Relaxed structures: PbSnO3

In PbSnO3, every Sn atom was replaced by Zr or Hf. Each began in the structure of PbSnO3, and the atoms and the lattice relaxed within its symmetry.

PbSnO3 (P4mm), relaxed in r2SCAN (VASP):
{"group": "P4mm", "cell": {"a": 4.086, "c": 4.124}, "sites": [["O", "1b", 0.5, 0.5, 0.0365], ["O", "2c", 0, 0.5, 0.4961], ["Pb", "1a", 0, 0, 0.112], ["Sn", "1b", 0.5, 0.5, 0.5494]]}

PbSnO3 (P4mm), relaxed in optB86b-vdW (VASP):
{"group": "P4mm", "cell": {"a": 4.098, "c": 4.15}, "sites": [["O", "1b", 0.5, 0.5, 0.0385], ["O", "2c", 0, 0.5, 0.4943], ["Pb", "1a", 0, 0, 0.1106], ["Sn", "1b", 0.5, 0.5, 0.5526]]}

PbSnO3 (P4mm), relaxed in LDA (SIESTA):
{"group": "P4mm", "cell": {"a": 4.057, "c": 4.155}, "sites": [["O", "1b", 0.5, 0.5, 0.0431], ["O", "2c", 0, 0.5, 0.4862], ["Pb", "1a", 0, 0, 0.1129], ["Sn", "1b", 0.5, 0.5, 0.5619]]}

PbZrO3 (P4mm), unstable to distortion according to a learned potential, relaxed in optB86b-vdW (VASP):
{"group": "P4mm", "cell": {"a": 4.142, "c": 4.261}, "sites": [["O", "1b", 0.5, 0.5, 0.0271], ["O", "2c", 0, 0.5, 0.4878], ["Pb", "1a", 0, 0, 0.127], ["Zr", "1b", 0.5, 0.5, 0.5606]]}

PbHfO3 (P4mm), unstable to distortion according to a learned potential, relaxed in optB86b-vdW (VASP):
{"group": "P4mm", "cell": {"a": 4.12, "c": 4.186}, "sites": [["Hf", "1b", 0.5, 0.5, 0.5524], ["O", "1b", 0.5, 0.5, 0.0295], ["O", "2c", 0, 0.5, 0.4963], ["Pb", "1a", 0, 0, 0.1157]]}

PbZrO3 (P4mm), held on the lattice of PbSnO3, relaxed in r2SCAN (VASP):
{"group": "P4mm", "cell": {"a": 4.087, "c": 4.124}, "sites": [["O", "1b", 0.5, 0.5, 0.0348], ["O", "2c", 0, 0.5, 0.4889], ["Pb", "1a", 0, 0, 0.1186], ["Zr", "1b", 0.5, 0.5, 0.559]]}

PbZrO3 (P4mm), held on the lattice of PbSnO3, relaxed in PBEsol (Quantum ESPRESSO):
{"group": "P4mm", "cell": {"a": 4.08, "c": 4.141}, "sites": [["O", "1b", 0.5, 0.5, 0.034], ["O", "2c", 0, 0.5, 0.4885], ["Pb", "1a", 0, 0, 0.1192], ["Zr", "1b", 0.5, 0.5, 0.56]]}

PbZrO3 (P4mm), held on the lattice of PbSnO3, relaxed in optB86b-vdW (VASP):
{"group": "P4mm", "cell": {"a": 4.099, "c": 4.151}, "sites": [["O", "1b", 0.5, 0.5, 0.0346], ["O", "2c", 0, 0.5, 0.4908], ["Pb", "1a", 0, 0, 0.1151], ["Zr", "1b", 0.5, 0.5, 0.5588]]}

PbZrO3 (P4mm), held on the lattice of PbSnO3, relaxed in LDA (SIESTA):
{"group": "P4mm", "cell": {"a": 4.057, "c": 4.155}, "sites": [["O", "1b", 0.5, 0.5, 0.0362], ["O", "2c", 0, 0.5, 0.4902], ["Pb", "1a", 0, 0, 0.1118], ["Zr", "1b", 0.5, 0.5, 0.5618]]}
